Relaxed structures: Ca2F3Cl

In Ca2F3Cl at 2 GPa, every Ca atom was replaced by Mg, Sr or Cd. Each began in the structure of Ca2F3Cl, and the atoms and the lattice relaxed at 2 GPa within its symmetry.

Ca2F3Cl (R3m), at 2 GPa, relaxed in PBE (VASP):
{"group": "R3m", "cell": {"a": 3.866, "c": 23.337}, "sites": [["Ca", "3a", 0, 0, 0.5242], ["Ca", "3a", 0, 0, 0.9947], ["Cl", "3a", 0, 0, 0.1215], ["F", "3a", 0, 0, 0.3527], ["F", "3a", 0, 0, 0.6206], ["F", "3a", 0, 0, 0.8863]]}

Mg2F3Cl (R3m), at 2 GPa, relaxed in PBE (VASP):
{"group": "R3m", "cell": {"a": 3.351, "c": 24.291}, "sites": [["Cl", "3a", 0, 0, 0.8729], ["F", "3a", 0, 0, 0.1141], ["F", "3a", 0, 0, 0.38], ["F", "3a", 0, 0, 0.6465], ["Mg", "3a", 0, 0, 0.0102], ["Mg", "3a", 0, 0, 0.4763]]}

Sr2F3Cl (R3m), at 2 GPa, relaxed in PBE (VASP):
{"group": "R3m", "cell": {"a": 4.127, "c": 24.176}, "sites": [["Cl", "3a", 0, 0, 0.1211], ["F", "3a", 0, 0, 0.3531], ["F", "3a", 0, 0, 0.6214], ["F", "3a", 0, 0, 0.8858], ["Sr", "3a", 0, 0, 0.5229], ["Sr", "3a", 0, 0, 0.9957]]}

Cd2F3Cl (R3m), at 2 GPa, relaxed in PBE (VASP):
{"group": "R3m", "cell": {"a": 3.817, "c": 23.044}, "sites": [["Cd", "3a", 0, 0, 0.5199], ["Cd", "3a", 0, 0, 0.9935], ["Cl", "3a", 0, 0, 0.1226], ["F", "3a", 0, 0, 0.3565], ["F", "3a", 0, 0, 0.6207], ["F", "3a", 0, 0, 0.8868]]}
